Relaxed structures: Nb3Rh

In Nb3Rh, a fraction x of the Rh atoms was replaced by Co. Every composition used one cell of 8 atoms with 2 of these sites, and the atoms and the lattice relaxed.

Nb3Rh (Pm-3n), relaxed in WC (GPAW):
{"group": "Pm-3n", "cell": {"a": 5.115}, "sites": [["Nb", "6c", 0, 0.5, 0.25], ["Rh", "2a", 0, 0, 0]]}

Nb3Rh (Pm-3n), relaxed in BEEF-vdW (VASP):
{"group": "Pm-3n", "cell": {"a": 5.172}, "sites": [["Nb", "6c", 0, 0.5, 0.25], ["Rh", "2a", 0, 0, 0]]}

Nb3Rh (Pm-3n), relaxed in LAK (VASP):
{"group": "Pm-3n", "cell": {"a": 5.219}, "sites": [["Nb", "6c", 0, 0.5, 0.25], ["Rh", "2a", 0, 0, 0]]}

Nb3Rh (Pm-3n), relaxed in HSE12s (VASP):
{"group": "Pm-3n", "cell": {"a": 5.106}, "sites": [["Nb", "6c", 0, 0.5, 0.25], ["Rh", "2a", 0, 0, 0]]}

Nb3Rh (Pm-3n), relaxed in LDA (SIESTA):
{"group": "Pm-3n", "cell": {"a": 5.084}, "sites": [["Nb", "6c", 0, 0.5, 0.25], ["Rh", "2a", 0, 0, 0]]}

Nb6CoRh (Pm-3), relaxed in WC (GPAW):
{"group": "Pm-3", "cell": {"a": 5.072}, "sites": [["Co", "1a", 0, 0, 0], ["Nb", "6f", 0, 0.5, 0.248], ["Rh", "1b", 0.5, 0.5, 0.5]]}

Nb6CoRh (Pm-3), relaxed in BEEF-vdW (VASP):
{"group": "Pm-3", "cell": {"a": 5.129}, "sites": [["Co", "1a", 0, 0, 0], ["Nb", "6f", 0, 0.5, 0.2482], ["Rh", "1b", 0.5, 0.5, 0.5]]}

Nb6CoRh (Pm-3), relaxed in LAK (VASP):
{"group": "Pm-3", "cell": {"a": 5.176}, "sites": [["Co", "1a", 0, 0, 0], ["Nb", "6f", 0, 0.5, 0.2485], ["Rh", "1b", 0.5, 0.5, 0.5]]}

Nb6CoRh (Pm-3), relaxed in LDA (SIESTA):
{"group": "Pm-3", "cell": {"a": 5.038}, "sites": [["Co", "1a", 0, 0, 0], ["Nb", "6f", 0, 0.5, 0.2479], ["Rh", "1b", 0.5, 0.5, 0.5]]}

Nb3Co (Pm-3n), relaxed in WC (GPAW):
{"group": "Pm-3n", "cell": {"a": 5.023}, "sites": [["Co", "2a", 0, 0, 0], ["Nb", "6c", 0, 0.5, 0.25]]}

Nb3Co (Pm-3n), relaxed in BEEF-vdW (VASP):
{"group": "Pm-3n", "cell": {"a": 5.082}, "sites": [["Co", "2a", 0, 0, 0], ["Nb", "6c", 0, 0.5, 0.25]]}
